Relaxed structures: HfN

In HfN, every Hf atom was replaced by Zr or Ta. Each began in the structure of HfN, and the atoms and the lattice relaxed within its symmetry.

TaN (P63/mmc), held on the lattice of HfN, relaxed in r2SCAN (VASP):
{"group": "P6_3/mmc", "cell": {"a": 3.133, "c": 5.416}, "sites": [["N", "2a", 0, 0, 0], ["Ta", "2c", "1/3", "2/3", 0.25]]}
